Relaxed structures: NdZn2Si2

Hydrostatic pressure was applied to NdZn2Si2. The atoms and the lattice relaxed at each pressure.

NdZn2Si2 (I4/mmm), spin-polarized, relaxed in r2SCAN (VASP):
{"group": "I4/mmm", "cell": {"a": 4.169, "c": 10.342}, "sites": [["Nd", "2a", 0, 0, 0], ["Si", "4e", 0, 0, 0.3855], ["Zn", "4d", 0, 0.5, 0.25]]}

NdZn2Si2 (I4/mmm), at 2 GPa, spin-polarized, relaxed in PBEsol (VASP):
{"group": "I4/mmm", "cell": {"a": 4.037, "c": 10.375}, "sites": [["Nd", "2a", 0, 0, 0], ["Si", "4e", 0, 0, 0.3875], ["Zn", "4d", 0, 0.5, 0.25]]}

NdZn2Si2 (I4/mmm), at 4 GPa, spin-polarized, relaxed in PBEsol (VASP):
{"group": "I4/mmm", "cell": {"a": 4.006, "c": 10.328}, "sites": [["Nd", "2a", 0, 0, 0], ["Si", "4e", 0, 0, 0.3877], ["Zn", "4d", 0, 0.5, 0.25]]}

NdZn2Si2 (I4/mmm), at 8 GPa, spin-polarized, relaxed in PBEsol (VASP):
{"group": "I4/mmm", "cell": {"a": 3.952, "c": 10.247}, "sites": [["Nd", "2a", 0, 0, 0], ["Si", "4e", 0, 0, 0.3881], ["Zn", "4d", 0, 0.5, 0.25]]}

NdZn2Si2 (I4/mmm), at 8 GPa, spin-polarized, relaxed in r2SCAN (VASP):
{"group": "I4/mmm", "cell": {"a": 4.05, "c": 10.143}, "sites": [["Nd", "2a", 0, 0, 0], ["Si", "4e", 0, 0, 0.3862], ["Zn", "4d", 0, 0.5, 0.25]]}
